Relaxed structures: VRh3

The amount of Fe in VRh3 was varied, by putting it in place of one V atom in cells of 32 and 16 atoms. In each cell the atoms and the lattice relaxed.

Fe substituting for V in VRh3 (Pm-3m), 12.5% Fe, spin-polarized, relaxed in r2SCAN:
{"group": "Pm-3m", "cell": {"a": 7.55}, "sites": [["Fe", "1a", 0, 0, 0], ["Rh", "12i", 0, 0.2518, 0.2518], ["Rh", "12j", 0.2505, 0.2505, 0.5], ["V", "1b", 0.5, 0.5, 0.5], ["V", "3c", 0, 0.5, 0.5], ["V", "3d", 0, 0, 0.5]]}

Fe substituting for V in VRh3 (Pm-3m), 12.5% Fe, spin-polarized, relaxed in PBEsol:
{"group": "Pm-3m", "cell": {"a": 7.509}, "sites": [["Fe", "1a", 0, 0, 0], ["Rh", "12i", 0, 0.2511, 0.2511], ["Rh", "12j", 0.2503, 0.2503, 0.5], ["V", "1b", 0.5, 0.5, 0.5], ["V", "3c", 0, 0.5, 0.5], ["V", "3d", 0, 0, 0.5]]}

Fe substituting for V in VRh3 (Pm-3m), 25% Fe, spin-polarized, relaxed in r2SCAN:
{"group": "Im-3m", "cell": {"a": 7.549}, "sites": [["Fe", "2a", 0, 0, 0], ["Rh", "24h", 0, 0.2514, 0.2514], ["V", "6b", 0, 0, 0.5]]}

Fe substituting for V in VRh3 (Pm-3m), 25% Fe, spin-polarized, relaxed in PBEsol:
{"group": "Im-3m", "cell": {"a": 7.506}, "sites": [["Fe", "2a", 0, 0, 0], ["Rh", "24h", 0, 0.2508, 0.2508], ["V", "6b", 0, 0, 0.5]]}
